Relaxed structures: Al3Fe

In Al3Fe, every Fe atom was replaced by Ni or In. Each began in the structure of Al3Fe, and the atoms and the lattice relaxed within its symmetry.

Al3Fe (Pm-3m), relaxed in PBE (GPAW) (doubtful):
{"group": "Pm-3m", "cell": {"a": 3.802}, "sites": [["Al", "3c", 0, 0.5, 0.5], ["Fe", "1a", 0, 0, 0]]}

Al3Fe (Pm-3m), relaxed in PBE+SOC (VASP) (doubtful):
{"group": "Pm-3m", "cell": {"a": 3.796}, "sites": [["Al", "3c", 0, 0.5, 0.5], ["Fe", "1a", 0, 0, 0]]}

Al3Fe (Pm-3m), relaxed in r2SCAN (VASP) (doubtful):
{"group": "Pm-3m", "cell": {"a": 3.763}, "sites": [["Al", "3c", 0, 0.5, 0.5], ["Fe", "1a", 0, 0, 0]]}

Al3Ni (Pm-3m), relaxed in PBE (GPAW):
{"group": "Pm-3m", "cell": {"a": 3.847}, "sites": [["Al", "3c", 0, 0.5, 0.5], ["Ni", "1a", 0, 0, 0]]}

Al3Ni (Pm-3m), relaxed in PBE+SOC (VASP):
{"group": "Pm-3m", "cell": {"a": 3.847}, "sites": [["Al", "3c", 0, 0.5, 0.5], ["Ni", "1a", 0, 0, 0]]}

Al3In (Pm-3m), relaxed in PBE (GPAW):
{"group": "Pm-3m", "cell": {"a": 4.249}, "sites": [["Al", "3c", 0, 0.5, 0.5], ["In", "1a", 0, 0, 0]]}

Al3In (Pm-3m), relaxed in PBE+SOC (VASP):
{"group": "Pm-3m", "cell": {"a": 4.251}, "sites": [["Al", "3c", 0, 0.5, 0.5], ["In", "1a", 0, 0, 0]]}
